Relaxed structures: Ca5TeSe4

Hydrostatic pressure was applied to Ca5TeSe4. The atoms and the lattice relaxed at each pressure.

Ca5TeSe4 (Immm), relaxed in rev-vdW-DF2 (VASP):
{"group": "Immm", "cell": {"a": 4.234, "b": 6.015, "c": 21.219}, "sites": [["Ca", "2a", 0, 0, 0], ["Ca", "4i", 0, 0, 0.1985], ["Ca", "4i", 0, 0, 0.3925], ["Se", "4j", 0, 0.5, 0.2032], ["Se", "4j", 0, 0.5, 0.3989], ["Te", "2d", 0, 0.5, 0]]}

Ca5TeSe4 (Immm), relaxed in BLYP (SIESTA):
{"group": "Immm", "cell": {"a": 4.328, "b": 6.152, "c": 21.696}, "sites": [["Ca", "2a", 0, 0, 0], ["Ca", "4i", 0, 0, 0.1986], ["Ca", "4i", 0, 0, 0.3924], ["Se", "4j", 0, 0.5, 0.2029], ["Se", "4j", 0, 0.5, 0.3985], ["Te", "2d", 0, 0.5, 0]]}

Ca5TeSe4 (Immm), at 0.5 GPa, relaxed in r2SCAN (our DFT code):
{"group": "Immm", "cell": {"a": 4.239, "b": 6.024, "c": 21.247}, "sites": [["Ca", "2a", 0, 0, 0], ["Ca", "4i", 0, 0, 0.1986], ["Ca", "4i", 0, 0, 0.3924], ["Se", "4j", 0, 0.5, 0.2031], ["Se", "4j", 0, 0.5, 0.3987], ["Te", "2d", 0, 0.5, 0]]}

Ca5TeSe4 (Immm), at 0.5 GPa, relaxed in PBEsol (our DFT code):
{"group": "Immm", "cell": {"a": 4.189, "b": 5.953, "c": 20.998}, "sites": [["Ca", "2a", 0, 0, 0], ["Ca", "4i", 0, 0, 0.1985], ["Ca", "4i", 0, 0, 0.3924], ["Se", "4j", 0, 0.5, 0.2033], ["Se", "4j", 0, 0.5, 0.399], ["Te", "2d", 0, 0.5, 0]]}

Ca5TeSe4 (Immm), at 0.5 GPa, relaxed in BLYP (SIESTA):
{"group": "Immm", "cell": {"a": 4.311, "b": 6.131, "c": 21.614}, "sites": [["Ca", "2a", 0, 0, 0], ["Ca", "4i", 0, 0, 0.1986], ["Ca", "4i", 0, 0, 0.3924], ["Se", "4j", 0, 0.5, 0.2029], ["Se", "4j", 0, 0.5, 0.3985], ["Te", "2d", 0, 0.5, 0]]}

Ca5TeSe4 (Immm), at 1 GPa, relaxed in r2SCAN (our DFT code):
{"group": "Immm", "cell": {"a": 4.225, "b": 6.004, "c": 21.179}, "sites": [["Ca", "2a", 0, 0, 0], ["Ca", "4i", 0, 0, 0.1986], ["Ca", "4i", 0, 0, 0.3924], ["Se", "4j", 0, 0.5, 0.2031], ["Se", "4j", 0, 0.5, 0.3988], ["Te", "2d", 0, 0.5, 0]]}

Ca5TeSe4 (Immm), at 1 GPa, relaxed in PBEsol (our DFT code):
{"group": "Immm", "cell": {"a": 4.176, "b": 5.934, "c": 20.931}, "sites": [["Ca", "2a", 0, 0, 0], ["Ca", "4i", 0, 0, 0.1985], ["Ca", "4i", 0, 0, 0.3924], ["Se", "4j", 0, 0.5, 0.2033], ["Se", "4j", 0, 0.5, 0.3991], ["Te", "2d", 0, 0.5, 0]]}

Ca5TeSe4 (Immm), at 1 GPa, relaxed in BLYP (SIESTA):
{"group": "Immm", "cell": {"a": 4.295, "b": 6.109, "c": 21.534}, "sites": [["Ca", "2a", 0, 0, 0], ["Ca", "4i", 0, 0, 0.1986], ["Ca", "4i", 0, 0, 0.3924], ["Se", "4j", 0, 0.5, 0.203], ["Se", "4j", 0, 0.5, 0.3986], ["Te", "2d", 0, 0.5, 0]]}

Ca5TeSe4 (Immm), at 1.5 GPa, relaxed in r2SCAN (our DFT code):
{"group": "Immm", "cell": {"a": 4.213, "b": 5.985, "c": 21.113}, "sites": [["Ca", "2a", 0, 0, 0], ["Ca", "4i", 0, 0, 0.1986], ["Ca", "4i", 0, 0, 0.3925], ["Se", "4j", 0, 0.5, 0.2032], ["Se", "4j", 0, 0.5, 0.3988], ["Te", "2d", 0, 0.5, 0]]}

Ca5TeSe4 (Immm), at 1.5 GPa, relaxed in PBEsol (our DFT code):
{"group": "Immm", "cell": {"a": 4.163, "b": 5.915, "c": 20.866}, "sites": [["Ca", "2a", 0, 0, 0], ["Ca", "4i", 0, 0, 0.1984], ["Ca", "4i", 0, 0, 0.3924], ["Se", "4j", 0, 0.5, 0.2034], ["Se", "4j", 0, 0.5, 0.3991], ["Te", "2d", 0, 0.5, 0]]}

Ca5TeSe4 (Immm), at 1.5 GPa, relaxed in rev-vdW-DF2 (VASP):
{"group": "Immm", "cell": {"a": 4.193, "b": 5.956, "c": 21.013}, "sites": [["Ca", "2a", 0, 0, 0], ["Ca", "4i", 0, 0, 0.1985], ["Ca", "4i", 0, 0, 0.3925], ["Se", "4j", 0, 0.5, 0.2033], ["Se", "4j", 0, 0.5, 0.3991], ["Te", "2d", 0, 0.5, 0]]}

Ca5TeSe4 (Immm), at 1.5 GPa, relaxed in BLYP (SIESTA):
{"group": "Immm", "cell": {"a": 4.28, "b": 6.086, "c": 21.458}, "sites": [["Ca", "2a", 0, 0, 0], ["Ca", "4i", 0, 0, 0.1985], ["Ca", "4i", 0, 0, 0.3924], ["Se", "4j", 0, 0.5, 0.203], ["Se", "4j", 0, 0.5, 0.3987], ["Te", "2d", 0, 0.5, 0]]}
